Trigonal ZrNbAlGa3 from first principles

ZrNbAlGa3 was modelled from ZrNbAl4 (F-43m) by replacing 75% of the Al by Ga in an ordered pattern.

r2SCAN: meta-GGA DFT (our DFT code), gave the structure
HSE06: hybrid DFT (our DFT code), relaxed for itself
PBEsol: plane-wave DFT (our DFT code), relaxed for itself

Computing times, on virtual CPUs of a shared AMD EPYC server
Method | k-points | One run
r2SCAN (our DFT code) | 8×8×8 | 46 s on 1 CPU
PBEsol (our DFT code) | 8×8×8 | 33 s on 1 CPU
r2SCAN (our DFT code, second run) | 8×8×8 | 38 s on 1 CPU
SCAN+rVV10 (VASP) | 8×8×8 | not given
HSE06 (our DFT code) | 7×7×7 | 53 s on 4 CPUs
PBEsol+DMFT (w2dynamics) | 8×8×8 | not given
One run is the wall time to compute the 6-atom cell from scratch, at fixed geometry with those k-points, plus any analysis of its bands, orbitals and charges, which differs between methods. DMFT's k-points and times are for primitive cells, which can have fewer atoms, and one run covers its bands and all the iterations of its loop.

HSE06 tends to make a metal's bands too wide and its moments too large, so a GGA is often nearer to measurement. The density of states is a broadened average over interpolated bands, and can be 20% or more from the value at the Fermi level itself.

The crystal is trigonal (R3m). Its primitive cell in POSCAR format:
ZrNbAlGa3
1.0
-2.5684 -2.5841 3.6434
0 -5.1681 0
2.5841 -2.5841 3.6544
Ga Al Zr Nb
3 1 1 1
Direct
0.3736 0.876 0.3752
0.3736 0.3752 0.876
0.3736 0.3752 0.3752
0.8734 0.3755 0.3755
0.9993 0.0002 0.0002
0.7566 0.7478 0.7478

Property | Method and value
Formation energy (eV/atom) | r2SCAN gives −0.427, HSE06 gives −0.432, PBEsol gives −0.408
Volume per atom (Å³) | r2SCAN gives 16.19, HSE06 gives 16.22, PBEsol gives 15.94
Bulk modulus (GPa) | HSE06 gives 136, PBEsol gives 137
Density of states within 0.4 eV of E_F (states/eV per atom) | r2SCAN gives 0.35, HSE06 gives 0.32, PBEsol gives 0.36
Shear modulus (GPa) | HSE06 gives 84, PBEsol gives 82
Debye temperature from elasticity (K) | HSE06 gives 448, PBEsol gives 440

It has no band gap in r2SCAN, and the states at the Fermi level are mainly Zr d and Nb d. It has none in HSE06 either. Dynamical mean-field theory (PBEsol+DMFT in w2dynamics; U = 3 eV and J = 0.48 eV on Nb d) describes the paramagnet at 600 K. Such results depend on U and J. The paramagnet is a Fermi liquid. It has a mass enhancement of 1.0 and no large unscreened d moment.

At 0 K, r2SCAN finds no imaginary vibration at the zone centre. Its r2SCAN energy of mixing from ZrNbAl4 and ZrNbGa4 in the F-43m structure is −27 meV/atom.